Crystal record: In3MnNi2O9 (Cmcm)

The starting structure is that of InMnO3 (Cmc21), with the Mn on one of its sites replaced by Ni.

Method
VASP relaxed the atoms and the lattice in PBE+U, with PBE PAW potentials (O, Mn_pv, Ni_pv, In_d), a 520 eV cutoff, Gaussian smearing of 0.05 eV, U = 3.9 eV on Mn d, U = 6.2 eV on Ni d and 5×5×2 k-points along the computed cell's own vectors. r2SCAN was run once at that geometry, with no U, from the same starting spins. The spins are collinear and spin–orbit coupling is left out, so no moment has an orbital part. An atom's moment is the part within a sphere round it, so the atoms' moments needn't add up to the cell's. In a test, such moments on V to Ni lay typically 0.2 to 0.4 μB from measured ordered moments. In a test, a search of spin orders like the one below ended with antiparallel spins for three in four known antiferromagnets, and with parallel ones for seven in eight ferromagnets.

Computing times, on virtual CPUs of a shared Intel Xeon server
Method | k-points | Work | Runs | Total CPU time
PBE+U (VASP) | 5×5×2 | 1 cell of 30 atoms, relaxed | 12 | 48 h
r2SCAN (VASP) | 5×5×2 | 1 cell of 30 atoms, fixed geometry | 1 | 14 h
A total includes any relaxation, mostly from another method's geometry, and further runs for band edges, spin states, other properties or references, whose cells and meshes can differ.

The PBE+U formation energy is against the pure elements, each relaxed by the same method but with no U on Mn or Ni. It includes the fitted corrections of Wang et al. (2021) that the Materials Project uses: −0.687 eV for each O, −1.668 eV for each Mn and −2.541 eV for each Ni. In a test on known compounds, such values lay typically 0.05 eV per atom from measured enthalpies, and over 0.18 in one case of ten. It doesn't show whether the crystal is stable against other compounds.

Results
Property | Method and value
Net spin moment of the 30-atom cell | PBE+U gives 12.00 μB, r2SCAN gives 12.00 μB
Formation energy | PBE+U gives −1.625 eV/atom
Volume | PBE+U gives 12.00 Å³ per atom

In PBE+U the state given has parallel spins, and a gap at the computed k-points. Its spins started with sizes of 5 μB on Mn and 1 μB on Ni. The crystal was first relaxed from a start with parallel spins, and two other patterns of signs were then tried at that geometry. The first state is the one given. The nearest other had antiparallel spins that cancel, and lay 108 meV per atom of Mn or Ni above it. An order that wasn't tried may lie lower. The relaxation kept the symmetry of the atoms and their starting spins. Any distortions of under 0.02 Å were then averaged out. The crystal started in the space group Cmc21 and ended in Cmcm.

Structure
The crystal is orthorhombic (Cmcm). Its 30-atom cell in fractional coordinates:
a, b, c = 5.859, 5.859, 12.022 Å; α, β, γ = 90°, 90°, 60.75°
O 0.5393 0.4607 0.5072
O 0.4607 0.5393 0.0072
O 0.8337 0.8633 0.5072
O 0.1367 0.1663 0.5072
O 0.1663 0.1367 0.0072
O 0.8633 0.8337 0.0072
O 0.8362 0.1638 0.3454
O 0.1659 0.5041 0.3432
O 0.4959 0.8341 0.3432
O 0.1638 0.8362 0.8454
O 0.8341 0.4959 0.8432
O 0.5041 0.1659 0.8432
O 0.1638 0.8362 0.1691
O 0.8341 0.4959 0.1713
O 0.5041 0.1659 0.1713
O 0.8362 0.1638 0.6691
O 0.1659 0.5041 0.6713
O 0.4959 0.8341 0.6713
Mn 0.1633 0.8367 0.0072
Mn 0.8367 0.1633 0.5072
Ni 0.1685 0.5008 0.5072
Ni 0.4992 0.8315 0.5072
Ni 0.8315 0.4992 0.0072
Ni 0.5008 0.1685 0.0072
In 0.5 0.5 0.2572
In 0.5 0.5 0.7572
In 0.8309 0.8309 0.2572
In 0.1691 0.1691 0.2572
In 0.1691 0.1691 0.7572
In 0.8309 0.8309 0.7572

Spin moments in μB, in the same order of atoms:
PBE+U: −0.05 −0.05 −0.06 −0.06 −0.06 −0.06 −0.04 0.00 0.00 −0.04 0.00 0.00 −0.04 0.00 0.00 −0.04 0.00 0.00 2.60 2.60 1.75 1.75 1.75 1.75 0.01 0.01 0.01 0.01 0.01 0.01
r2SCAN: 0.04 0.04 0.05 0.05 0.05 0.05 −0.02 0.03 0.03 −0.02 0.03 0.03 −0.02 0.03 0.03 −0.02 0.03 0.03 2.33 2.33 1.59 1.59 1.59 1.59 0.01 0.01 0.01 0.01 0.01 0.01